Relaxed structures: GaAl2PAs2

Films of GaAl2PAs2 with (11-20) faces were cut to different thicknesses. Each has the bulk's composition, and bare surfaces. Indices refer to the conventional cell of the ordered crystal (P3m1). The in-plane lattice was held at the bulk's, and all atoms relaxed.

The (11-20) surface of GaAl2PAs2 (P3m1), 4.0 Å film, relaxed in PBEsol (VASP):
12
Lattice="9.708 0 0 0 6.8603 0 0 0 14.9804" pbc="T T F"
As 4.159 0.928 6.225
As 7.43 3.246 6.217
P 0.943 5.555 6.385
Al 6.343 1.323 7.25
Ga 3.08 5.864 7.243
Al 9.596 3.665 7.257
Al 9.596 0.235 7.724
Ga 3.08 2.434 7.737
Al 6.343 4.753 7.731
P 0.943 2.125 8.595
As 4.159 4.358 8.755
As 7.43 6.677 8.764

The (11-20) surface of GaAl2PAs2 (P3m1), 5.9 Å film, relaxed in PBEsol (VASP):
18
Lattice="9.708 0 0 0 6.8603 0 0 0 16.9608" pbc="T T F"
As 3.978 1.177 6.229
As 7.311 3.464 6.229
P 0.811 5.7 6.378
Al 6.333 1.332 6.858
Al 9.635 3.608 6.931
Ga 3.072 5.884 6.869
P 0.922 2.111 8.48
Ga 3.324 2.07 8.48
Al 6.659 4.332 8.48
As 4.171 4.394 8.48
Al 0.185 6.669 8.48
As 7.404 6.698 8.48
Al 9.635 3.608 10.03
Al 6.333 1.332 10.103
Ga 3.072 5.884 10.092
P 0.811 5.7 10.583
As 3.978 1.177 10.732
As 7.311 3.464 10.732

The (11-20) surface of GaAl2PAs2 (P3m1), 7.9 Å film, relaxed in PBEsol (VASP):
24
Lattice="9.708 0 0 0 6.8603 0 0 0 18.9412" pbc="T T F"
As 3.984 1.173 6.202
As 7.313 3.457 6.19
P 0.807 5.703 6.387
Al 6.297 1.391 6.971
Ga 3.041 5.937 6.968
Al 9.58 3.664 7.061
Ga 3.263 2.155 8.349
Al 6.576 4.431 8.322
Al 0.146 6.746 8.394
P 0.89 2.165 8.547
As 4.116 4.452 8.533
As 7.382 6.749 8.538
As 4.116 1.021 10.408
As 7.382 3.319 10.403
P 0.89 5.595 10.394
Al 0.146 3.316 10.547
Al 6.576 1.001 10.619
Ga 3.263 5.585 10.592
Al 9.58 0.234 11.88
Ga 3.041 2.507 11.973
Al 6.297 4.821 11.971
P 0.807 2.273 12.554
As 3.984 4.603 12.74
As 7.313 0.027 12.751
